Relaxed structures: CuInSn

In CuInSn, a fraction x of the In atoms was replaced by Au. Every composition used one cell of 12 atoms with 4 of these sites, and the atoms and the lattice relaxed.

CuInSn (P42/mmc), relaxed in mBEEF (VASP):
{"group": "P4_2/mmc", "cell": {"a": 4.475, "c": 6.351}, "sites": [["Cu", "2c", 0, 0.5, 0], ["In", "2e", 0, 0, 0.25], ["Sn", "2f", 0.5, 0.5, 0.25]]}

CuInSn (P42/mmc), relaxed in HISS+SOC (our DFT code):
{"group": "P4_2/mmc", "cell": {"a": 4.49, "c": 6.362}, "sites": [["Cu", "2c", 0, 0.5, 0], ["In", "2e", 0, 0, 0.25], ["Sn", "2f", 0.5, 0.5, 0.25]]}

CuInSn (P42/mmc), relaxed in HSE06 (our DFT code):
{"group": "P4_2/mmc", "cell": {"a": 4.514, "c": 6.395}, "sites": [["Cu", "2c", 0, 0.5, 0], ["In", "2e", 0, 0, 0.25], ["Sn", "2f", 0.5, 0.5, 0.25]]}

Cu4In3AuSn4 (I-42m), relaxed in PBEsol (our DFT code):
{"group": "I-42m", "cell": {"a": 6.249, "c": 12.541}, "sites": [["Au", "2a", 0, 0, 0], ["Cu", "8i", 0.2471, 0.2471, 0.3757], ["In", "2b", 0, 0, 0.5], ["In", "4e", 0, 0, 0.2404], ["Sn", "4c", 0, 0.5, 0], ["Sn", "4d", 0, 0.5, 0.25]]}

Cu2InAuSn2 (P-4m2), relaxed in r2SCAN (our DFT code):
{"group": "P-4m2", "cell": {"a": 4.377, "c": 6.285}, "sites": [["Au", "1a", 0, 0, 0], ["Cu", "2g", 0, 0.5, 0.247], ["In", "1d", 0, 0, 0.5], ["Sn", "1b", 0.5, 0.5, 0], ["Sn", "1c", 0.5, 0.5, 0.5]]}

Cu2InAuSn2 (P-4m2), relaxed in PBEsol (our DFT code):
{"group": "P-4m2", "cell": {"a": 4.351, "c": 6.242}, "sites": [["Au", "1a", 0, 0, 0], ["Cu", "2g", 0, 0.5, 0.2468], ["In", "1d", 0, 0, 0.5], ["Sn", "1b", 0.5, 0.5, 0], ["Sn", "1c", 0.5, 0.5, 0.5]]}

Cu2InAuSn2 (P-4m2), relaxed in mBEEF (VASP):
{"group": "P-4m2", "cell": {"a": 4.344, "c": 6.262}, "sites": [["Au", "1a", 0, 0, 0], ["Cu", "2g", 0, 0.5, 0.2472], ["In", "1d", 0, 0, 0.5], ["Sn", "1b", 0.5, 0.5, 0], ["Sn", "1c", 0.5, 0.5, 0.5]]}

Cu2InAuSn2 (P-4m2), relaxed in HISS+SOC (our DFT code):
{"group": "P-4m2", "cell": {"a": 4.365, "c": 6.305}, "sites": [["Au", "1a", 0, 0, 0], ["Cu", "2g", 0, 0.5, 0.2475], ["In", "1d", 0, 0, 0.5], ["Sn", "1b", 0.5, 0.5, 0], ["Sn", "1c", 0.5, 0.5, 0.5]]}

Cu2InAuSn2 (P-4m2), relaxed in HSE06 (our DFT code):
{"group": "P-4m2", "cell": {"a": 4.393, "c": 6.33}, "sites": [["Au", "1a", 0, 0, 0], ["Cu", "2g", 0, 0.5, 0.2468], ["In", "1d", 0, 0, 0.5], ["Sn", "1b", 0.5, 0.5, 0], ["Sn", "1c", 0.5, 0.5, 0.5]]}

Cu4InAu3Sn4 (I-42m), relaxed in PBEsol (our DFT code) (doubtful: two programs disagree under PBEsol):
{"group": "I-42m", "cell": {"a": 6.031, "c": 12.638}, "sites": [["Au", "2a", 0, 0, 0], ["Au", "4e", 0, 0, 0.2519], ["Cu", "8i", 0.2467, 0.2467, 0.125], ["In", "2b", 0, 0, 0.5], ["Sn", "4c", 0, 0.5, 0], ["Sn", "4d", 0, 0.5, 0.25]]}

CuAuSn (P42/mmc), relaxed in r2SCAN (our DFT code) (doubtful: two programs disagree under PBEsol):
{"group": "P4_2/mmc", "cell": {"a": 4.192, "c": 6.538}, "sites": [["Au", "2e", 0, 0, 0.25], ["Cu", "2c", 0, 0.5, 0], ["Sn", "2f", 0.5, 0.5, 0.25]]}

CuAuSn (P42/mmc), relaxed in PBEsol (our DFT code) (doubtful: two programs disagree under PBEsol):
{"group": "P4_2/mmc", "cell": {"a": 4.171, "c": 6.464}, "sites": [["Au", "2e", 0, 0, 0.25], ["Cu", "2c", 0, 0.5, 0], ["Sn", "2f", 0.5, 0.5, 0.25]]}

CuAuSn (P42/mmc), relaxed in mBEEF (VASP):
{"group": "P4_2/mmc", "cell": {"a": 4.122, "c": 6.632}, "sites": [["Au", "2e", 0, 0, 0.25], ["Cu", "2c", 0, 0.5, 0], ["Sn", "2f", 0.5, 0.5, 0.25]]}

CuAuSn (P42/mmc), relaxed in HISS+SOC (our DFT code):
{"group": "P4_2/mmc", "cell": {"a": 4.16, "c": 6.628}, "sites": [["Au", "2e", 0, 0, 0.25], ["Cu", "2c", 0, 0.5, 0], ["Sn", "2f", 0.5, 0.5, 0.25]]}

CuAuSn (P42/mmc), relaxed in HSE06 (our DFT code):
{"group": "P4_2/mmc", "cell": {"a": 4.19, "c": 6.644}, "sites": [["Au", "2e", 0, 0, 0.25], ["Cu", "2c", 0, 0.5, 0], ["Sn", "2f", 0.5, 0.5, 0.25]]}
